Relaxed structures: TaN

In TaN, every N atom was replaced by P or As. Each began in the structure of TaN, and the atoms and the lattice relaxed within its symmetry.

TaP (P-62m), unstable to distortion according to a learned potential, relaxed in PBE (VASP):
{"group": "P-62m", "cell": {"a": 6.215, "c": 3.238}, "sites": [["P", "3f", 0, 0.386, 0], ["Ta", "1a", 0, 0, 0], ["Ta", "2d", "1/3", "2/3", 0.5]]}

TaP (P-62m), unstable to distortion according to a learned potential, relaxed in LAK (VASP):
{"group": "P-62m", "cell": {"a": 6.239, "c": 3.257}, "sites": [["P", "3f", 0, 0.3851, 0], ["Ta", "1a", 0, 0, 0], ["Ta", "2d", "1/3", "2/3", 0.5]]}

TaAs (P-62m), unstable to distortion according to a learned potential, relaxed in LAK (VASP):
{"group": "P-62m", "cell": {"a": 6.533, "c": 3.334}, "sites": [["As", "3f", 0, 0.3832, 0], ["Ta", "1a", 0, 0, 0], ["Ta", "2d", "1/3", "2/3", 0.5]]}
